Relaxed structures: Hf3NbO8

A uniaxial stress strained Hf3NbO8 along [010]. Positive strain is tensile. Indices refer to the conventional cell of the ordered crystal (Amm2). On the tetragonal axes of the simpler crystal in which Nb and Hf aren't told apart, [010] is of the type <100>. The atoms and the rest of the lattice relaxed, so that the only stress is the imposed one.

Hf3NbO8 (Amm2), -1% uniaxial strain along [010], relaxed in PBEsol (VASP):
{"group": "Amm2", "cell": {"a": 3.57, "b": 7.02, "c": 10.192}, "sites": [["Hf", "2a", 0, 0, 0.0005], ["Hf", "4e", 0.5, 0.2475, 0.25], ["Nb", "2a", 0, 0, 0.5023], ["O", "2b", 0.5, 0, 0.102], ["O", "2b", 0.5, 0, 0.3548], ["O", "2b", 0.5, 0, 0.5968], ["O", "2b", 0.5, 0, 0.8512], ["O", "4d", 0, 0.2474, 0.398], ["O", "4d", 0, 0.249, 0.1481]]}

Hf3NbO8 (Amm2), -2% uniaxial strain along [010], relaxed in PBEsol (VASP):
{"group": "Amm2", "cell": {"a": 3.591, "b": 6.949, "c": 10.206}, "sites": [["Hf", "2a", 0, 0, 0.001], ["Hf", "4e", 0.5, 0.2476, 0.2494], ["Nb", "2a", 0, 0, 0.5028], ["O", "2b", 0.5, 0, 0.1015], ["O", "2b", 0.5, 0, 0.3553], ["O", "2b", 0.5, 0, 0.5967], ["O", "2b", 0.5, 0, 0.8519], ["O", "4d", 0, 0.2473, 0.3974], ["O", "4d", 0, 0.2488, 0.1485]]}

Hf3NbO8 (Amm2), -3% uniaxial strain along [010], relaxed in PBEsol (VASP):
{"group": "Amm2", "cell": {"a": 3.612, "b": 6.878, "c": 10.223}, "sites": [["Hf", "2a", 0, 0, 0.0016], ["Hf", "4e", 0.5, 0.2478, 0.2488], ["Nb", "2a", 0, 0, 0.5032], ["O", "2b", 0.5, 0, 0.101], ["O", "2b", 0.5, 0, 0.3558], ["O", "2b", 0.5, 0, 0.5966], ["O", "2b", 0.5, 0, 0.8526], ["O", "4d", 0, 0.2472, 0.3968], ["O", "4d", 0, 0.2487, 0.149]]}

Hf3NbO8 (Amm2), -3% uniaxial strain along [010], other dimensions held, relaxed in PBEsol (VASP):
{"group": "Amm2", "cell": {"a": 3.55, "b": 6.878, "c": 10.179}, "sites": [["Hf", "2a", 0, 0, 0.0008], ["Hf", "4e", 0.5, 0.2478, 0.2497], ["Nb", "2a", 0, 0, 0.5026], ["O", "2b", 0.5, 0, 0.1034], ["O", "2b", 0.5, 0, 0.3576], ["O", "2b", 0.5, 0, 0.5986], ["O", "2b", 0.5, 0, 0.8541], ["O", "4d", 0, 0.2475, 0.3951], ["O", "4d", 0, 0.2498, 0.1467]]}
